Computed properties of Zr3Tl (Pm-3n)

Zr3Tl was derived from Zr3Sn (Pm-3n) by replacing Sn by Tl.

How was it computed?
PBEsol: plane-wave DFT (VASP), gave the structure
SevenNet-0: machine-learned potential, relaxed for itself
r2SCAN: meta-GGA DFT (VASP), relaxed for itself

Computing times, on virtual CPUs of a shared server
Method | k-points | One run
PBEsol (VASP) | 6×6×6 | 63 s on 1 CPU
r2SCAN (VASP) | 6×6×6 | 99 s on 2 CPUs
SevenNet-0 | n/a | under 1 s on 1 CPU
One run is the wall time to compute the 8-atom cell from scratch, at fixed geometry with those k-points, plus any analysis of its bands, orbitals and charges, which differs between methods.

The density of states is a broadened average over interpolated bands, and can be 20% or more from the value at the Fermi level itself.

Where are the atoms?
data_Zr3Tl
_symmetry_space_group_name_H-M 'Pm-3n'
_symmetry_Int_Tables_number 223
_cell_length_a 5.585
_cell_length_b 5.585
_cell_length_c 5.585
_cell_angle_alpha 90
_cell_angle_beta 90
_cell_angle_gamma 90
loop_
_atom_site_label
_atom_site_fract_x
_atom_site_fract_y
_atom_site_fract_z
Zr1 0 0.5 0.25
Tl1 0 0 0

What does the calculation predict?
Property | PBEsol | SevenNet-0 | r2SCAN
Formation energy (eV/atom) | −0.191 | −0.071 | n/a
Volume per atom (Å³) | 21.77 | 23.03 | 22.55
Bulk modulus (GPa) | 109 | 92 | n/a
Density of states at E_F (states/eV per atom) | 0.96 | n/a | 0.91
Shear modulus (GPa) | 57 | 14 | n/a
Debye temperature from elasticity (K) | 296 | 152 | n/a
Highest phonon at Γ (cm⁻¹) | 245 | 172 | 251

It has no band gap in PBEsol, and the states at the Fermi level are mainly Zr d.

What is known of its stability?
At 0 K, PBEsol finds no imaginary vibration at the zone centre.